Relaxed structures: ZrMoSeTe3

One point defect at a time was put into ZrMoSeTe3: Mo-on-Zr antisite; Mo vacancy; Te vacancy (site 3 of 3). The perfect cell has 24 atoms. Its lattice was held, and the atoms relaxed.

A neutral Mo-on-Zr antisite in ZrMoSeTe3 (P3m1), 24-atom cell, relaxed in r2SCAN+rVV10:
{"group": "P3m1", "cell": {"a": 7.356, "c": 13.835}, "sites": [["Mo", "1a", 0, 0, 0.2451], ["Mo", "1b", "1/3", "2/3", 0.754], ["Mo", "3d", 0, 0.5, 0.2448], ["Se", "1a", 0, 0, 0.8856], ["Se", "3d", 0.02, 0.51, 0.8754], ["Te", "1a", 0, 0, 0.6196], ["Te", "1b", "1/3", "2/3", 0.1184], ["Te", "1b", "1/3", "2/3", 0.371], ["Te", "3d", 0.01, 0.505, 0.6247], ["Te", "3d", 0.3334, 0.1667, 0.1186], ["Te", "3d", 0.3338, 0.1669, 0.3711], ["Zr", "3d", 0.33, 0.165, 0.7675]]}

A neutral Mo-on-Zr antisite in ZrMoSeTe3 (P3m1), 24-atom cell, relaxed in rVV10:
{"group": "P3m1", "cell": {"a": 7.452, "c": 13.779}, "sites": [["Mo", "1a", 0, 0, 0.2454], ["Mo", "1b", "1/3", "2/3", 0.7541], ["Mo", "3d", 0.0002, 0.5001, 0.2451], ["Se", "1a", 0, 0, 0.8876], ["Se", "3d", 0.0178, 0.5089, 0.8777], ["Te", "1a", 0, 0, 0.6168], ["Te", "1b", "1/3", "2/3", 0.1156], ["Te", "1b", "1/3", "2/3", 0.3739], ["Te", "3d", 0.0084, 0.5042, 0.622], ["Te", "3d", 0.3335, 0.1668, 0.1159], ["Te", "3d", 0.3338, 0.1669, 0.3741], ["Zr", "3d", 0.3297, 0.1649, 0.7674]]}

A neutral Mo vacancy in ZrMoSeTe3 (P3m1), 24-atom cell, relaxed in r2SCAN+rVV10:
{"group": "P3m1", "cell": {"a": 7.356, "c": 13.835}, "sites": [["Mo", "3d", 0.0031, 0.5015, 0.2399], ["Se", "1a", 0, 0, 0.8808], ["Se", "3d", 0.5009, 0.0018, 0.8823], ["Te", "1a", 0, 0, 0.6214], ["Te", "1b", "1/3", "2/3", 0.1121], ["Te", "1b", "1/3", "2/3", 0.3676], ["Te", "3d", 0.0019, 0.5009, 0.6227], ["Te", "3d", 0.325, 0.1625, 0.1226], ["Te", "3d", 0.3538, 0.1769, 0.3699], ["Zr", "1b", "1/3", "2/3", 0.7669], ["Zr", "3d", 0.3333, 0.1666, 0.7647]]}

A neutral Mo vacancy in ZrMoSeTe3 (P3m1), 24-atom cell, relaxed in rVV10:
{"group": "P3m1", "cell": {"a": 7.452, "c": 13.779}, "sites": [["Mo", "3d", 0.0031, 0.5016, 0.2404], ["Se", "1a", 0, 0, 0.8823], ["Se", "3d", 0.5012, 0.0024, 0.8843], ["Te", "1a", 0, 0, 0.6185], ["Te", "1b", "1/3", "2/3", 0.1101], ["Te", "1b", "1/3", "2/3", 0.3711], ["Te", "3d", 0.0025, 0.5013, 0.62], ["Te", "3d", 0.3257, 0.1629, 0.1198], ["Te", "3d", 0.35, 0.175, 0.3729], ["Zr", "1b", "1/3", "2/3", 0.7675], ["Zr", "3d", 0.3333, 0.1667, 0.7643]]}

A neutral Te vacancy (site 3 of 3) in ZrMoSeTe3 (P3m1), 24-atom cell, relaxed in r2SCAN+rVV10:
{"group": "P3m1", "cell": {"a": 7.356, "c": 13.835}, "sites": [["Mo", "1a", 0, 0, 0.2461], ["Mo", "3d", 0.5002, 0.0004, 0.2466], ["Se", "1a", 0, 0, 0.8335], ["Se", "3d", 0.0119, 0.5059, 0.8878], ["Te", "1b", "1/3", "2/3", 0.121], ["Te", "1b", "1/3", "2/3", 0.3727], ["Te", "3d", 0.3324, 0.1662, 0.3727], ["Te", "3d", 0.3331, 0.1665, 0.1202], ["Te", "3d", 0.5009, 0.0019, 0.6192], ["Zr", "1b", "1/3", "2/3", 0.7594], ["Zr", "3d", 0.378, 0.189, 0.7698]]}

A neutral Te vacancy (site 3 of 3) in ZrMoSeTe3 (P3m1), 24-atom cell, relaxed in rVV10:
{"group": "P3m1", "cell": {"a": 7.452, "c": 13.779}, "sites": [["Mo", "1a", 0, 0, 0.2462], ["Mo", "3d", 0.5003, 0.0007, 0.2468], ["Se", "1a", 0, 0, 0.8307], ["Se", "3d", 0.0123, 0.5062, 0.8903], ["Te", "1b", "1/3", "2/3", 0.1187], ["Te", "1b", "1/3", "2/3", 0.3755], ["Te", "3d", 0.3321, 0.166, 0.3757], ["Te", "3d", 0.333, 0.1665, 0.1175], ["Te", "3d", 0.5007, 0.0014, 0.6167], ["Zr", "1b", "1/3", "2/3", 0.7594], ["Zr", "3d", 0.3797, 0.1899, 0.77]]}
